Relaxed structures: Ga3AlPSb3

In Ga3AlPSb3, every Sb atom was replaced by As or Bi. Each began in the structure of Ga3AlPSb3, and the atoms and the lattice relaxed within its symmetry.

Ga3AlPSb3 (Pmm2), relaxed in r2SCAN+SOC:
{"group": "Pmm2", "cell": {"a": 4.22, "b": 4.228, "c": 11.925}, "sites": [["Al", "1d", 0.5, 0.5, 0.7303], ["Ga", "1a", 0, 0, 0.5184], ["Ga", "1a", 0, 0, 0.994], ["Ga", "1d", 0.5, 0.5, 0.2564], ["P", "1b", 0, 0.5, 0.6258], ["Sb", "1b", 0, 0.5, 0.1251], ["Sb", "1c", 0.5, 0, 0.3871], ["Sb", "1c", 0.5, 0, 0.863]]}

Ga3AlPSb3 (Pmm2), relaxed in HSE06:
{"group": "Pmm2", "cell": {"a": 4.223, "b": 4.23, "c": 11.933}, "sites": [["Al", "1d", 0.5, 0.5, 0.7304], ["Ga", "1a", 0, 0, 0.5186], ["Ga", "1a", 0, 0, 0.9937], ["Ga", "1d", 0.5, 0.5, 0.2563], ["P", "1b", 0, 0.5, 0.626], ["Sb", "1b", 0, 0.5, 0.125], ["Sb", "1c", 0.5, 0, 0.3872], ["Sb", "1c", 0.5, 0, 0.8627]]}

Ga3AlPAs3 (Pmm2), relaxed in r2SCAN:
{"group": "Pmm2", "cell": {"a": 3.975, "b": 3.976, "c": 11.212}, "sites": [["Al", "1d", 0.5, 0.5, 0.7437], ["As", "1b", 0, 0.5, 0.1251], ["As", "1c", 0.5, 0, 0.379], ["As", "1c", 0.5, 0, 0.8707], ["Ga", "1a", 0, 0, 0.5061], ["Ga", "1a", 0, 0, 0.998], ["Ga", "1d", 0.5, 0.5, 0.2521], ["P", "1b", 0, 0.5, 0.6253]]}

Ga3AlPAs3 (Pmm2), relaxed in PBEsol:
{"group": "Pmm2", "cell": {"a": 3.971, "b": 3.971, "c": 11.188}, "sites": [["Al", "1d", 0.5, 0.5, 0.2566], ["As", "1b", 0, 0.5, 0.1292], ["As", "1b", 0, 0.5, 0.6209], ["As", "1c", 0.5, 0, 0.8748], ["Ga", "1a", 0, 0, 0.002], ["Ga", "1a", 0, 0, 0.4938], ["Ga", "1d", 0.5, 0.5, 0.7478], ["P", "1c", 0.5, 0, 0.375]]}

Ga3AlPAs3 (Pmm2), relaxed in r2SCAN+SOC:
{"group": "Pmm2", "cell": {"a": 3.975, "b": 3.976, "c": 11.211}, "sites": [["Al", "1d", 0.5, 0.5, 0.7437], ["As", "1b", 0, 0.5, 0.1251], ["As", "1c", 0.5, 0, 0.379], ["As", "1c", 0.5, 0, 0.8707], ["Ga", "1a", 0, 0, 0.5061], ["Ga", "1a", 0, 0, 0.998], ["Ga", "1d", 0.5, 0.5, 0.2521], ["P", "1b", 0, 0.5, 0.6253]]}

Ga3AlPAs3 (Pmm2), relaxed in HSE06:
{"group": "Pmm2", "cell": {"a": 3.983, "b": 3.984, "c": 11.236}, "sites": [["Al", "1d", 0.5, 0.5, 0.7436], ["As", "1b", 0, 0.5, 0.125], ["As", "1c", 0.5, 0, 0.3792], ["As", "1c", 0.5, 0, 0.8703], ["Ga", "1a", 0, 0, 0.5064], ["Ga", "1a", 0, 0, 0.9977], ["Ga", "1d", 0.5, 0.5, 0.2522], ["P", "1b", 0, 0.5, 0.6256]]}

Ga3AlPBi3 (Pmm2), relaxed in PBEsol:
{"group": "Pmm2", "cell": {"a": 4.3, "b": 4.324, "c": 12.245}, "sites": [["Al", "1d", 0.5, 0.5, 0.7243], ["Bi", "1b", 0, 0.5, 0.1247], ["Bi", "1c", 0.5, 0, 0.3911], ["Bi", "1c", 0.5, 0, 0.8583], ["Ga", "1a", 0, 0, 0.5252], ["Ga", "1a", 0, 0, 0.9914], ["Ga", "1d", 0.5, 0.5, 0.2589], ["P", "1b", 0, 0.5, 0.626]]}

Ga3AlPBi3 (Pmm2), relaxed in r2SCAN+SOC:
{"group": "Pmm2", "cell": {"a": 4.312, "b": 4.341, "c": 12.333}, "sites": [["Al", "1d", 0.5, 0.5, 0.7246], ["Bi", "1b", 0, 0.5, 0.1246], ["Bi", "1c", 0.5, 0, 0.391], ["Bi", "1c", 0.5, 0, 0.858], ["Ga", "1a", 0, 0, 0.5253], ["Ga", "1a", 0, 0, 0.991], ["Ga", "1d", 0.5, 0.5, 0.259], ["P", "1b", 0, 0.5, 0.6265]]}

Ga3AlPBi3 (Pmm2), relaxed in HSE06:
{"group": "Pmm2", "cell": {"a": 4.318, "b": 4.332, "c": 12.274}, "sites": [["Al", "1d", 0.5, 0.5, 0.7256], ["Bi", "1b", 0, 0.5, 0.1247], ["Bi", "1c", 0.5, 0, 0.3907], ["Bi", "1c", 0.5, 0, 0.8587], ["Ga", "1a", 0, 0, 0.524], ["Ga", "1a", 0, 0, 0.9914], ["Ga", "1d", 0.5, 0.5, 0.2582], ["P", "1b", 0, 0.5, 0.6267]]}

Ga3AlPAs3 (Pmm2), held on the lattice of Ga3AlPSb3, relaxed in r2SCAN:
{"group": "Pmm2", "cell": {"a": 4.224, "b": 4.231, "c": 11.904}, "sites": [["Al", "1d", 0.5, 0.5, 0.7439], ["As", "1b", 0, 0.5, 0.1248], ["As", "1c", 0.5, 0, 0.3793], ["As", "1c", 0.5, 0, 0.8698], ["Ga", "1a", 0, 0, 0.5063], ["Ga", "1a", 0, 0, 0.9974], ["Ga", "1d", 0.5, 0.5, 0.2521], ["P", "1b", 0, 0.5, 0.6264]]}

Ga3AlPAs3 (Pmm2), held on the lattice of Ga3AlPSb3, relaxed in PBEsol:
{"group": "Pmm2", "cell": {"a": 4.213, "b": 4.219, "c": 11.849}, "sites": [["Al", "1d", 0.5, 0.5, 0.7435], ["As", "1b", 0, 0.5, 0.1249], ["As", "1c", 0.5, 0, 0.3794], ["As", "1c", 0.5, 0, 0.8699], ["Ga", "1a", 0, 0, 0.5065], ["Ga", "1a", 0, 0, 0.9974], ["Ga", "1d", 0.5, 0.5, 0.2523], ["P", "1b", 0, 0.5, 0.626]]}

Ga3AlPAs3 (Pmm2), held on the lattice of Ga3AlPSb3, relaxed in r2SCAN+SOC:
{"group": "Pmm2", "cell": {"a": 4.223, "b": 4.231, "c": 11.905}, "sites": [["Al", "1d", 0.5, 0.5, 0.7439], ["As", "1b", 0, 0.5, 0.1248], ["As", "1c", 0.5, 0, 0.3793], ["As", "1c", 0.5, 0, 0.8698], ["Ga", "1a", 0, 0, 0.5063], ["Ga", "1a", 0, 0, 0.9974], ["Ga", "1d", 0.5, 0.5, 0.2521], ["P", "1b", 0, 0.5, 0.6263]]}

Ga3AlPAs3 (Pmm2), held on the lattice of Ga3AlPSb3, relaxed in HSE06:
{"group": "Pmm2", "cell": {"a": 4.226, "b": 4.233, "c": 11.914}, "sites": [["Al", "1d", 0.5, 0.5, 0.7438], ["As", "1b", 0, 0.5, 0.1247], ["As", "1c", 0.5, 0, 0.3795], ["As", "1c", 0.5, 0, 0.8696], ["Ga", "1a", 0, 0, 0.5066], ["Ga", "1a", 0, 0, 0.9972], ["Ga", "1d", 0.5, 0.5, 0.2522], ["P", "1b", 0, 0.5, 0.6265]]}
